Relaxed structures: Sc2GaN3

Films of Sc2GaN3 with (10-10) faces were cut to different thicknesses. Each has the bulk's composition, and bare surfaces. Indices refer to the conventional cell of the ordered crystal (P-3m1). On the cubic axes of the simpler crystal in which Sc and Ga aren't told apart, (10-10) is of the type {211}. The in-plane lattice was held at the bulk's, and all atoms relaxed.

The (10-10) surface of Sc2GaN3 (P-3m1), 5.5 Å film, relaxed in PBE (VASP):
12
Lattice="3.1609 0 0 0 7.588 0 0 0 17.5624" pbc="T T F"
N 0 3.653 6.227
Sc 0 1.717 7.002
Ga 1.58 4.147 7.077
N 1.58 0.433 7.434
Sc 0 6.498 8.008
N 1.58 5.292 8.556
N 0 2.296 9.007
Sc 1.58 1.09 9.555
N 0 7.155 10.128
Ga 0 3.441 10.485
Sc 1.58 5.871 10.56
N 1.58 3.935 11.335

The (10-10) surface of Sc2GaN3 (P-3m1), 8.2 Å film, relaxed in PBE (VASP):
18
Lattice="3.1609 0 0 0 7.588 0 0 0 20.2998" pbc="T T F"
N 0 4.623 6.584
Sc 0 1.469 6.796
N 1.58 0.242 7.293
Ga 1.58 3.974 7.444
Sc 0 6.231 8.008
N 0 2.534 8.488
N 1.58 5.053 9.159
Sc 1.58 1.289 9.412
N 0 0 10.15
Ga 0 3.794 10.15
Sc 1.58 6.299 10.888
N 1.58 2.535 11.141
N 0 5.054 11.812
Sc 0 1.357 12.292
Ga 1.58 3.614 12.856
N 1.58 7.346 13.006
Sc 0 6.119 13.503
N 0 2.965 13.716

The (10-10) surface of Sc2GaN3 (P-3m1), 10.9 Å film, relaxed in PBE (VASP):
24
Lattice="3.1609 0 0 0 7.588 0 0 0 23.0372" pbc="T T F"
N 0 4.63 6.599
Sc 0 1.474 6.771
N 1.58 0.263 7.299
Ga 1.58 3.991 7.458
Sc 0 6.235 8.051
N 0 2.525 8.476
N 1.58 5.086 9.175
Sc 1.58 1.303 9.362
Ga 0 3.788 10.187
N 0 7.572 10.158
Sc 1.58 6.295 10.948
N 1.58 2.627 11.107
N 0 4.961 11.931
Sc 0 1.293 12.089
N 1.58 0.016 12.879
Ga 1.58 3.8 12.85
Sc 0 6.285 13.676
N 0 2.502 13.862
N 1.58 5.063 14.561
Sc 1.58 1.353 14.986
Ga 0 3.597 15.579
N 0 7.325 15.738
Sc 1.58 6.114 16.266
N 1.58 2.958 16.438
